Orthorhombic Ta3W4Mo from first principles

The starting structure is that of W (Pm-3n), with 1/8 of the W replaced by Mo and 3/8 of the W replaced by Ta in one ordered arrangement.

We optimised the atoms and lattice with plane-wave PBEsol in VASP, keeping the symmetry. For comparison we relaxed it with the machine-learned potential PET-OMat-S.

Computing times, on virtual CPUs of a shared server
Method | k-points | One run
PBEsol (VASP) | 8×8×8 | 3.1 min on 2 CPUs
r2SCAN (VASP) | 8×8×8 | 1.8 min on 8 CPUs
PET-OMat-S | n/a | under 1 s on 1 CPU
One run is the wall time to compute the 8-atom cell from scratch, at fixed geometry with those k-points, plus any analysis of its bands, orbitals and charges, which differs between methods.

The density of states is a broadened average over interpolated bands, and can be 20% or more from the value at the Fermi level itself. The k-mesh alone can make changes of about 3% in the density of states, so its trend here is hardly resolved.

Formation energy (eV/atom): PBEsol gives 0.078, PET-OMat-S gives 0.061
Bulk modulus (GPa): PET-OMat-S gives 240
Density of states within 0.4 eV of E_F (states/eV per atom): PBEsol gives 0.77

At 0 K, PET-OMat-S finds no imaginary vibration in a supercell of 64 atoms. In PBEsol it is unstable against its elements.

The crystal is orthorhombic (Pmm2). Its primitive cell in fractional coordinates:
a, b, c = 5.13, 5.109, 5.073 Å; α, β, γ = 90°, 90°, 90°
Mo 0 0.5 0.2498
Ta 0.7473 0 0.5013
Ta 0.2527 0 0.5013
Ta 0 0 0.0016
W 0 0.5 0.749
W 0.5 0.2515 0.9989
W 0.5 0.7485 0.9989
W 0.5 0.5 0.4992